Relaxed structures: LaYAl2O6

In LaYAl2O6, every Y atom was replaced by Sc, In or Lu. Each began in the structure of LaYAl2O6, and the atoms and the lattice relaxed within its symmetry.

LaInAl2O6 (R32), unstable to distortion according to a learned potential, relaxed in LDA (GPAW):
{"group": "R32", "cell": {"a": 5.233, "c": 12.915}, "sites": [["Al", "6c", 0, 0, 0.2477], ["In", "3a", 0, 0, 0], ["La", "3b", 0, 0, 0.5], ["O", "9d", 0, 0.4034, 0], ["O", "9e", 0, 0.5547, 0.5]]}

LaLuAl2O6 (R32), unstable to distortion according to a learned potential, relaxed in PBEsol (VASP):
{"group": "R32", "cell": {"a": 5.297, "c": 12.823}, "sites": [["Al", "6c", 0, 0, 0.2498], ["La", "3b", 0, 0, 0.5], ["Lu", "3a", 0, 0, 0], ["O", "9d", 0, 0.4202, 0], ["O", "9e", 0, 0.5516, 0.5]]}

LaLuAl2O6 (R32), unstable to distortion according to a learned potential, relaxed in LDA (GPAW):
{"group": "R32", "cell": {"a": 5.259, "c": 12.718}, "sites": [["Al", "6c", 0, 0, 0.2498], ["La", "3b", 0, 0, 0.5], ["Lu", "3a", 0, 0, 0], ["O", "9d", 0, 0.419, 0], ["O", "9e", 0, 0.5506, 0.5]]}
